Relaxed structures: AlSe

Sheets with different numbers of (001) layers were taken from layered AlSe, stacked as in the bulk. Each sheet stands free in vacuum, and its atoms and in-plane lattice relaxed.

AlSe (C2/m), relaxed in r2SCAN+D4 (VASP):
{"group": "C2/m", "cell": {"a": 10.113, "b": 3.755, "c": 5.812, "beta": 105.53}, "sites": [["Al", "4i", 0.1159, 0, 0.9494], ["Se", "4i", 0.1709, 0.5, 0.7204]]}

A sheet of AlSe (C2/m), 1 layer, relaxed in r2SCAN+D4 (VASP):
4
Lattice="3.7504 0 0 -1.8752 4.9656 0 0 0 16.1294" pbc="T T F"
Se 0 2.835 6.469
Al 1.875 3.726 7.766
Al 0 1.239 8.364
Se 1.875 2.131 9.661

A sheet of AlSe (C2/m), 2 layers, relaxed in r2SCAN+D4 (VASP):
8
Lattice="3.752 0 0 -1.876 5.0041 0 0 0 21.4029" pbc="T T F"
Se 0 2.853 6.261
Al 1.876 3.752 7.554
Al 0 1.236 8.141
Se 1.876 2.14 9.428
Se 0 4.398 11.975
Al 0 0.297 13.262
Al 0 2.785 13.849
Se 1.876 3.684 15.142

A sheet of AlSe (C2/m), 4 layers, relaxed in r2SCAN+D4 (VASP):
16
Lattice="3.7523 0 0 -1.8761 5.0215 0 0 0 31.9499" pbc="T T F"
Se 0 2.856 5.849
Al 1.876 3.758 7.142
Al 0 1.232 7.723
Se 1.876 2.137 9.01
Se 0 4.404 11.557
Al 0 0.29 12.843
Al 0 2.779 13.422
Se 1.876 3.686 14.707
Se 1.876 0.93 17.243
Al 0 1.837 18.528
Al 0 4.326 19.107
Se 0 0.212 20.392
Se 1.876 2.479 22.94
Al 0 3.384 24.227
Al 1.876 0.858 24.808
Se 0 1.76 26.101
